Relaxed structures: LaNi2

In LaNi2, one Ni atom in 16 was replaced by Zn or Pt. All runs used one cell of 24 atoms, in which the atoms and the lattice relaxed.

Zn substituting for Ni in LaNi2 (Fd-3m), 1 in 16, relaxed in PBE:
{"group": "R-3m", "cell": {"a": 10.55, "c": 12.663}, "sites": [["La", "6c", 0, 0, 0.377], ["La", "18h", 0.0094, 0.5047, 0.3737], ["Ni", "9e", 0, 0.5, 0], ["Ni", "18g", 0, 0.25, 0.5], ["Ni", "18h", 0.0851, 0.1701, 0.1657], ["Zn", "3a", 0, 0, 0]]}

Pt substituting for Ni in LaNi2 (Fd-3m), 1 in 16, relaxed in PBE:
{"group": "R-3m", "cell": {"a": 10.464, "c": 12.866}, "sites": [["La", "6c", 0, 0, 0.3766], ["La", "18h", 0.0043, 0.5021, 0.3749], ["Ni", "9e", 0, 0.5, 0], ["Ni", "18g", 0, 0.2498, 0.5], ["Ni", "18h", 0.0845, 0.1691, 0.1699], ["Pt", "3a", 0, 0, 0]]}
